Relaxed structures: Ta2Mo

Films of Ta2Mo were cut with (10-10) or (11-20) faces. Each has the bulk's composition, and bare surfaces. Indices refer to the conventional cell of the ordered crystal (P-3m1). On the cubic axes of the simpler crystal in which Mo and Ta aren't told apart, (10-10) is of the type {211} and (11-20) is of the type {110}. The in-plane lattice was held at the bulk's, and all atoms relaxed.

The (10-10) surface of Ta2Mo (P-3m1), 11.9 Å film, relaxed in r2SCAN:
18
Lattice="4.5996 0 0 0 5.5965 0 0 0 23.5494" pbc="T T F"
Ta 0 1.263 6.644
Mo 0 3.983 6.682
Ta 2.3 0.032 7.695
Ta 2.3 2.845 7.814
Mo 0 1.908 9.122
Ta 0 4.698 9.126
Ta 2.3 0.997 10.452
Mo 2.3 3.788 10.457
Ta 0 0 11.775
Ta 0 2.798 11.775
Mo 2.3 1.808 13.093
Ta 2.3 4.6 13.097
Ta 0 0.898 14.423
Mo 0 3.689 14.427
Ta 2.3 2.752 15.736
Ta 2.3 5.565 15.854
Mo 0 1.614 16.867
Ta 0 4.334 16.906

The (10-10) surface of Ta2Mo (P-3m1), 11.9 Å film, relaxed in PBEsol:
18
Lattice="4.5677 0 0 0 5.5593 0 0 0 23.5494" pbc="T T F"
Ta 0 1.221 6.673
Mo 0 3.932 6.717
Ta 2.284 0.025 7.734
Ta 2.284 2.817 7.833
Mo 0 1.891 9.143
Ta 0 4.664 9.149
Ta 2.284 0.985 10.458
Mo 2.284 3.755 10.462
Ta 0 0 11.775
Ta 0 2.78 11.775
Mo 2.284 1.804 13.087
Ta 2.284 4.575 13.092
Ta 0 0.896 14.4
Mo 0 3.668 14.406
Ta 2.284 2.742 15.717
Ta 2.284 5.534 15.816
Mo 0 1.628 16.832
Ta 0 4.338 16.876

The (11-20) surface of Ta2Mo (P-3m1), 9.1 Å film, relaxed in r2SCAN:
24
Lattice="5.5965 0 0 0 7.9667 0 0 0 19.8521" pbc="T T F"
Ta 0 3.983 6.431
Mo 1.818 1.342 6.599
Ta 4.592 1.33 6.58
Ta 2.798 3.983 6.598
Ta 1.005 6.637 6.58
Mo 3.778 6.625 6.599
Ta 0 0 8.773
Ta 2.798 0 8.784
Ta 0.956 2.661 8.762
Mo 3.756 2.658 8.77
Mo 1.841 5.309 8.77
Ta 4.64 5.306 8.762
Mo 1.841 1.325 11.082
Ta 4.64 1.323 11.09
Ta 0 3.983 11.079
Ta 2.798 3.983 11.069
Ta 0.956 6.644 11.09
Mo 3.756 6.642 11.082
Ta 2.798 0 13.254
Mo 3.778 2.642 13.253
Ta 1.005 2.653 13.273
Mo 1.818 5.325 13.253
Ta 4.592 5.313 13.273
Ta 0 0 13.421

The (11-20) surface of Ta2Mo (P-3m1), 9.1 Å film, relaxed in PBEsol:
24
Lattice="5.5593 0 0 0 7.9115 0 0 0 19.8521" pbc="T T F"
Ta 0 3.956 6.463
Mo 1.818 1.328 6.621
Ta 4.572 1.315 6.588
Ta 2.78 3.956 6.609
Ta 0.988 6.596 6.588
Mo 3.742 6.583 6.621
Ta 0 0 8.781
Ta 2.78 0 8.79
Ta 0.948 2.643 8.767
Mo 3.727 2.639 8.774
Mo 1.832 5.273 8.774
Ta 4.611 5.269 8.767
Mo 1.832 1.317 11.078
Ta 4.611 1.313 11.085
Ta 0 3.956 11.071
Ta 2.78 3.956 11.062
Ta 0.948 6.599 11.085
Mo 3.727 6.595 11.078
Ta 2.78 0 13.243
Mo 3.742 2.627 13.231
Mo 1.818 5.284 13.231
Ta 0.988 2.64 13.264
Ta 4.572 5.271 13.264
Ta 0 0 13.389
